MgCd4Se2Te3 (Cm)

The starting structure is that of CdTe (F-43m), with 1/5 of the Cd replaced by Mg and 2/5 of the Te replaced by Se in one ordered arrangement.

HSE06: hybrid DFT (our DFT code), gave the structure
r2SCAN: meta-GGA DFT (our DFT code), relaxed for itself
MACE-MPA-0+D3(BJ): machine-learned potential, relaxed for itself

Computing times, on virtual CPUs of a shared AMD EPYC server
Method | k-points | One run
HSE06 (our DFT code) | 6×6×6 | 2.4 min on 16 CPUs
HSE06 (VASP) | 4×4×4 | not given
r2SCAN (our DFT code) | 6×6×6 | 3.2 min on 2 CPUs
TM (VASP) | 6×6×6 | not given
r2SCAN+rVV10 (our DFT code) | 6×6×6 | 95 s on 2 CPUs
HISS (our DFT code) | 4×4×4 | 1.9 min on 4 CPUs
MACE-MPA-0+D3(BJ) | n/a | under 1 s on 1 CPU
One run is the wall time to compute the 10-atom cell from scratch, at fixed geometry with those k-points, plus any analysis of its bands, orbitals and charges, which differs between methods. Semilocal runs correct the energies, forces and stresses of HSE06 (VASP) and HISS (our DFT code) for a coarse k-mesh, and a single run's time leaves them out.

Spin-orbit coupling is left out of the properties listed below, though the crystal holds Te.

data_MgCd4Se2Te3
_symmetry_space_group_name_H-M 'Cm'
_symmetry_Int_Tables_number 8
_cell_length_a 14.932
_cell_length_b 4.511
_cell_length_c 11.031
_cell_angle_alpha 90
_cell_angle_beta 119.68
_cell_angle_gamma 90
loop_
_atom_site_label
_atom_site_fract_x
_atom_site_fract_y
_atom_site_fract_z
Mg1 0.99 0 0.0015
Se1 0.202 0 0.5561
Se2 0.7998 0 0.9415
Cd1 0.3937 0 0.5979
Cd2 0.7978 0 0.1824
Cd3 0.2062 0 0.8012
Cd4 0.6106 0 0.4159
Te1 0.5973 0 0.1504
Te2 0.0019 0 0.7566
Te3 0.4007 0 0.3464

At 0 K, PBEsol in our DFT code finds no imaginary vibration at the zone centre.

Property | Method and value
Band gap (eV) | HSE06 gives 1.60, r2SCAN gives 1.25
Formation energy (eV/atom) | HSE06 gives −0.756, r2SCAN gives −0.745, MACE-MPA-0+D3(BJ) gives −0.540
Volume per atom (Å³) | HSE06 gives 32.27, r2SCAN gives 32.18, MACE-MPA-0+D3(BJ) gives 31.99
Bulk modulus (GPa) | MACE-MPA-0+D3(BJ) gives 42

In HSE06 the gap is direct; the valence edge is mainly Te p; the conduction edge is mainly Cd s and Te s. PBEsol in our DFT code disagrees on the band gap, giving 0.72 eV. Local-orbital PBEsol+D3(BJ) in the program SIESTA disagrees on the band gap, giving 0.76 eV.